Relaxed structures: Mg2Cd4ZnHgTe8

The amount of Sb in Mg2Cd4ZnHgTe8 was varied, by putting it in place of one Te atom (next to 2 Cd, 1 Mg and 1 Zn) in cells of 32 and 16 atoms. In each cell the atoms and the lattice relaxed.

Sb substituting for Te (next to 2 Cd, 1 Mg and 1 Zn) in Mg2Cd4ZnHgTe8 (Imm2), 6.25% Sb, relaxed in PBE:
32
Lattice="9.3046 0 0.0167 0 9.1624 0 0.0235 0 13.1202" pbc="T T T"
Hg 4.657 4.581 0.021
Te 4.645 2.181 1.602
Te 9.287 2.291 1.607
Te 9.287 6.872 1.607
Te 4.645 6.982 1.602
Cd 6.979 2.31 3.293
Cd 2.299 2.431 3.256
Cd 2.299 6.732 3.256
Cd 6.979 6.853 3.293
Te 2.348 0 4.895
Te 6.961 0 4.959
Te 7.078 4.581 5.033
Sb 2.322 4.581 5.114
Mg 4.648 0 6.548
Zn 0.075 4.581 6.481
Hg 0.031 0 6.581
Mg 4.715 4.581 6.595
Te 4.676 2.268 8.187
Te 9.313 2.395 8.17
Te 9.313 6.767 8.17
Te 4.676 6.894 8.187
Cd 2.343 2.28 9.828
Cd 6.986 2.257 9.85
Cd 2.343 6.883 9.828
Cd 6.986 6.905 9.85
Te 2.315 4.581 11.508
Te 7.025 4.581 11.495
Te 2.419 0 11.576
Te 6.929 0 11.606
Mg 0.026 0 13.102
Zn 4.666 0 13.104
Mg 9.307 4.581 13.123

Sb substituting for Te (next to 2 Cd, 1 Mg and 1 Zn) in Mg2Cd4ZnHgTe8 (Imm2), 12.5% Sb, relaxed in PBE:
16
Lattice="4.6439 -4.5945 6.5439 -4.635 4.5945 6.5377 -4.6439 -4.5945 -6.5439" pbc="T T T"
Te -2.304 -4.594 -1.666
Hg -4.612 -4.594 0.03
Mg -0.023 -4.594 -0.015
Mg -9.224 0 0.002
Te -0.007 -6.882 1.604
Te -0.007 -2.307 1.604
Te -4.665 -2.178 1.575
Cd 2.3 -6.778 3.294
Cd 2.3 -2.411 3.294
Cd -2.335 -2.303 3.253
Te -2.345 0 4.929
Te -2.234 -4.594 4.976
Sb 2.295 -4.594 5.066
Zn 0.052 -4.594 6.452
Te -0.021 -2.416 8.119
Cd 2.309 -2.291 9.797
